Crystal record: HfTi3As2P2 (P-6m2)

HfTi3As2P2 was modelled from HfTi3Sb2P2 (P3m1) by rearranging the Ti and Hf atoms into a pattern of space group P3m1, then replacing Sb by As.

r2SCAN: meta-GGA DFT (VASP), gave the structure
PBEsol: plane-wave DFT (VASP), relaxed for itself
SevenNet-0: machine-learned potential, relaxed for itself

Computing times, on virtual CPUs of a shared Intel Xeon server
Method | k-points | One run
r2SCAN (VASP) | 10×10×1 | not given
r2SCAN (GPAW) | 10×10×1 | 6.4 min on 8 CPUs
PBEsol (VASP) | 10×10×1 | not given
SCAN+rVV10 (VASP) | 10×10×1 | not given
SevenNet-0 | n/a | under 1 s on 1 CPU
One run is the wall time to compute the 16-atom cell from scratch, at fixed geometry with those k-points, plus any analysis of its bands, orbitals and charges, which differs between methods.

The formation energy's elemental references include orthorhombic P. The density of states is a broadened average over interpolated bands, and can be 20% or more from the value at the Fermi level itself.

The crystal is hexagonal (P-6m2). Its primitive cell in fractional coordinates:
a, b, c = 3.598, 3.598, 24.068 Å; α, β, γ = 90°, 90°, 120°
P 0.6667 0.3333 0.202
P 0.6667 0.3333 0.6903
P 0.6667 0.3333 0.4466
P 0.6667 0.3333 0.9583
Ti 0 0 0.1475
Ti 0 0 0.637
Ti 0.3333 0.6667 0.2564
Ti 0.3333 0.6667 0.3922
Ti 0 0 0.0115
Ti 0 0 0.5011
Hf 0.3333 0.6667 0.7511
Hf 0.3333 0.6667 0.8975
As 0 0 0.3243
As 0 0 0.8243
As 0.3333 0.6667 0.0797
As 0.3333 0.6667 0.5688

Formation energy (eV/atom): r2SCAN gives −1.268, PBEsol gives −1.202, SevenNet-0 gives −1.138
Volume per atom (Å³): r2SCAN gives 16.86, PBEsol gives 16.40, SevenNet-0 gives 17.17
Bulk modulus (GPa): SevenNet-0 gives 114
Density of states within 0.4 eV of E_F (states/eV per atom): r2SCAN gives 0.38, PBEsol gives 0.36

It has no band gap in r2SCAN, and the states at the Fermi level are mainly Ti d.

At 0 K, SevenNet-0 finds no imaginary vibration in a supercell of 64 atoms.